Computed properties of Zr4S5Se3 (Cm)

Zr4S5Se3 was derived from Sn4S5Se3 (Cm; itself made from SnS2 by substitution) by replacing Sn by Zr.

VASP relaxed the cell in PBEsol, with PBE PAW potentials (S, Se, Zr_sv), a 450 eV cutoff, Gaussian smearing of 0.02 eV. A copy was also relaxed with the machine-learned potential MACE-MPA-0.

Computing times, on virtual CPUs of a shared server
Method | k-points | One run
PBEsol (VASP) | 4×4×4 | 5.4 min on 1 CPU
MACE-MPA-0 | n/a | under 1 s on 1 CPU
One run is the wall time to compute the 12-atom cell from scratch, at fixed geometry with those k-points, plus any analysis of its bands, orbitals and charges, which differs between methods.

The formation energy's elemental references include the S8 molecule.

The crystal is monoclinic (Cm). Its primitive cell in fractional coordinates:
a, b, c = 7.341, 7.341, 7.308 Å; α, β, γ = 119.41°, 119.41°, 61.07°
S 0.1409 0.6176 0.3778
S 0.6176 0.1409 0.3778
S 0.1275 0.1275 0.3847
S 0.6085 0.1308 0.8684
S 0.1308 0.6085 0.8684
Se 0.6308 0.6308 0.8889
Se 0.632 0.632 0.3683
Se 0.1163 0.1163 0.8786
Zr 0.3743 0.3743 0.1233
Zr 0.3727 0.3727 0.6218
Zr 0.8767 0.3718 0.6209
Zr 0.3718 0.8767 0.6209

Formation energy (eV/atom): PBEsol gives −1.482, MACE-MPA-0 gives −1.431
Volume per atom (Å³): PBEsol gives 23.60, MACE-MPA-0 gives 25.54
Bulk modulus (GPa): MACE-MPA-0 gives 29

It has no band gap in PBEsol.

At 0 K, MACE-MPA-0 finds no imaginary vibration at the zone centre.